Computed properties of CsTi2P2 (I4/mmm)

This crystal was built from CsMn2P2 (I4/mmm) by replacing Mn by Ti.

PBEsol: plane-wave DFT (Quantum ESPRESSO), gave the structure
MACE-MPA-0: machine-learned potential, relaxed for itself

Computing times, on virtual CPUs of a shared server
Method | k-points | One run
PBEsol (Quantum ESPRESSO) | 10×10×10 | 1.9 min on 6 CPUs
SCAN (VASP) | 10×10×10 | not given
MACE-MPA-0 | n/a | under 1 s on 1 CPU
One run is the wall time to compute the 5-atom cell from scratch, at fixed geometry with those k-points, plus any analysis of its bands, orbitals and charges, which differs between methods.

The density of states is a broadened average over interpolated bands, and can be 20% or more from the value at the Fermi level itself. The formation energy's elemental references include orthorhombic P.

The crystal is tetragonal (I4/mmm). Its primitive cell in POSCAR format:
CsTi2P2
1.0
0 -4.1912 0
-4.1912 0 0
2.0956 -2.0956 -7.243
P Ti Cs
2 2 1
Direct
0.6657 0.3343 0.6685
0.3343 0.6657 0.3315
0.75 0.75 0.5
0.25 0.25 0.5
0 0 0

At 0 K, MACE-MPA-0 finds no imaginary vibration in a supercell of 20 atoms.

Property | PBEsol | MACE-MPA-0
Formation energy (eV/atom) | −0.819 | −0.804
Volume per atom (Å³) | 25.45 | 25.97
Bulk modulus (GPa) | n/a | 32
Density of states at E_F (states/eV per atom) | 0.61 | n/a

It has no band gap in PBEsol, and the states at the Fermi level are mainly Ti d.